Relaxed structures: La2ScTaO7

In La2ScTaO7, every La atom was replaced by Al or Y. Each began in the structure of La2ScTaO7, and the atoms and the lattice relaxed within its symmetry.

Y2ScTaO7 (Cmmm), held on the lattice of La2ScTaO7, relaxed in PBE (VASP):
{"group": "Cmmm", "cell": {"a": 7.505, "b": 10.977, "c": 3.885}, "sites": [["O", "2c", 0, 0.5, 0.5], ["O", "4j", 0, 0.1279, 0.5], ["O", "8p", 0.1971, 0.3727, 0], ["Sc", "2a", 0, 0, 0], ["Ta", "2b", 0, 0.5, 0], ["Y", "4f", 0.25, 0.25, 0.5]]}
